Relaxed structures: VCuAs

In VCuAs, a fraction x of the Cu atoms was replaced by Re. Every composition used one cell of 12 atoms with 4 of these sites, and the atoms and the lattice relaxed.

VCuAs (P4/nmm), relaxed in optPBE-vdW (VASP):
{"group": "P4/nmm", "origin": 2, "cell": {"a": 3.765, "c": 6.257}, "sites": [["As", "2c", 0.25, 0.25, 0.286], ["Cu", "2c", 0.25, 0.25, 0.6869], ["V", "2a", 0.25, 0.75, 0]]}

VCuAs (P4/nmm), relaxed in HSEsol (our DFT code):
{"group": "P4/nmm", "origin": 2, "cell": {"a": 3.643, "c": 6.19}, "sites": [["As", "2c", 0.25, 0.25, 0.283], ["Cu", "2c", 0.25, 0.25, 0.6756], ["V", "2a", 0.25, 0.75, 0]]}

V4ReCu3As4 (I4mm), relaxed in PBEsol (our DFT code):
{"group": "I4mm", "cell": {"a": 5.262, "c": 12.235}, "sites": [["As", "2a", 0, 0, 0.1034], ["As", "2a", 0, 0, 0.6089], ["As", "4b", 0, 0.5, 0.3958], ["Cu", "2a", 0, 0, 0.411], ["Cu", "4b", 0, 0.5, 0.0956], ["Re", "2a", 0, 0, 0.892], ["V", "8c", 0.2436, 0.2436, 0.2505]]}

V4ReCu3As4 (I4mm), relaxed in HSEsol (our DFT code):
{"group": "I4mm", "cell": {"a": 5.201, "c": 12.339}, "sites": [["As", "2a", 0, 0, 0.1101], ["As", "2a", 0, 0, 0.6087], ["As", "4b", 0, 0.5, 0.3938], ["Cu", "2a", 0, 0, 0.4107], ["Cu", "4b", 0, 0.5, 0.0919], ["Re", "2a", 0, 0, 0.8979], ["V", "8c", 0.2489, 0.2489, 0.2503]]}

V2ReCuAs2 (Imma), relaxed in PBEsol (our DFT code):
{"group": "Imma", "cell": {"a": 5.261, "b": 5.272, "c": 12.289}, "sites": [["As", "4e", 0, 0.25, 0.3955], ["As", "4e", 0, 0.25, 0.894], ["Cu", "4e", 0, 0.25, 0.0924], ["Re", "4e", 0, 0.25, 0.6036], ["V", "8g", 0.25, 0.0065, 0.25]]}

V2ReCuAs2 (Imma), relaxed in optPBE-vdW (VASP):
{"group": "Imma", "cell": {"a": 5.39, "b": 5.428, "c": 12.426}, "sites": [["As", "4e", 0, 0.25, 0.3951], ["As", "4e", 0, 0.25, 0.898], ["Cu", "4e", 0, 0.25, 0.5949], ["Re", "4e", 0, 0.25, 0.1114], ["V", "8g", 0.25, 0.0065, 0.75]]}

V2ReCuAs2 (Imma), relaxed in HSE06 (our DFT code):
{"group": "Imma", "cell": {"a": 5.236, "b": 5.241, "c": 12.469}, "sites": [["As", "4e", 0, 0.25, 0.3912], ["As", "4e", 0, 0.25, 0.8928], ["Cu", "4e", 0, 0.25, 0.5888], ["Re", "4e", 0, 0.25, 0.1005], ["V", "8g", 0.25, 0.0063, 0.75]]}

V2ReCuAs2 (Imma), relaxed in HSEsol (our DFT code):
{"group": "Imma", "cell": {"a": 5.12, "b": 5.178, "c": 12.463}, "sites": [["As", "4e", 0, 0.25, 0.3603], ["As", "4e", 0, 0.25, 0.8584], ["Cu", "4e", 0, 0.25, 0.6612], ["Re", "4e", 0, 0.25, 0.1601], ["V", "8f", 0.2462, 0, 0.5]]}

V4CuRe3As4 (I4mm), relaxed in PBEsol (our DFT code):
{"group": "I4mm", "cell": {"a": 5.204, "c": 12.502}, "sites": [["As", "2a", 0, 0, 0.1013], ["As", "2a", 0, 0, 0.6104], ["As", "4b", 0, 0.5, 0.392], ["Cu", "2a", 0, 0, 0.9033], ["Re", "2a", 0, 0, 0.4144], ["Re", "4b", 0, 0.5, 0.0937], ["V", "8c", 0.2487, 0.2487, 0.2498]]}

V4CuRe3As4 (I4mm), relaxed in HSEsol (our DFT code):
{"group": "I4mm", "cell": {"a": 5.136, "c": 12.543}, "sites": [["As", "2a", 0, 0, 0.1035], ["As", "2a", 0, 0, 0.6111], ["As", "4b", 0, 0.5, 0.3902], ["Cu", "2a", 0, 0, 0.9078], ["Re", "2a", 0, 0, 0.4179], ["Re", "4b", 0, 0.5, 0.0903], ["V", "8c", 0.2487, 0.2487, 0.2497]]}

VReAs (P4/nmm), relaxed in r2SCAN (our DFT code) (doubtful: two programs disagree under PBEsol):
{"group": "P4/nmm", "origin": 2, "cell": {"a": 3.944, "c": 5.999}, "sites": [["As", "2c", 0.25, 0.25, 0.3098], ["Re", "2c", 0.25, 0.25, 0.744], ["V", "2a", 0.25, 0.75, 0]]}

VReAs (P4/nmm), relaxed in PBEsol (our DFT code) (doubtful: two programs disagree under PBEsol):
{"group": "P4/nmm", "origin": 2, "cell": {"a": 3.871, "c": 6.046}, "sites": [["As", "2c", 0.25, 0.25, 0.3082], ["Re", "2c", 0.25, 0.25, 0.7351], ["V", "2a", 0.25, 0.75, 0]]}

VReAs (P4/nmm), relaxed in optPBE-vdW (VASP):
{"group": "P4/nmm", "origin": 2, "cell": {"a": 4.001, "c": 6.068}, "sites": [["As", "2c", 0.25, 0.25, 0.3143], ["Re", "2c", 0.25, 0.25, 0.7501], ["V", "2a", 0.25, 0.75, 0]]}

VReAs (P4/nmm), relaxed in HSEsol (our DFT code):
{"group": "P4/nmm", "origin": 2, "cell": {"a": 3.921, "c": 5.887}, "sites": [["As", "2c", 0.25, 0.25, 0.3109], ["Re", "2c", 0.25, 0.25, 0.7488], ["V", "2a", 0.25, 0.75, 0]]}
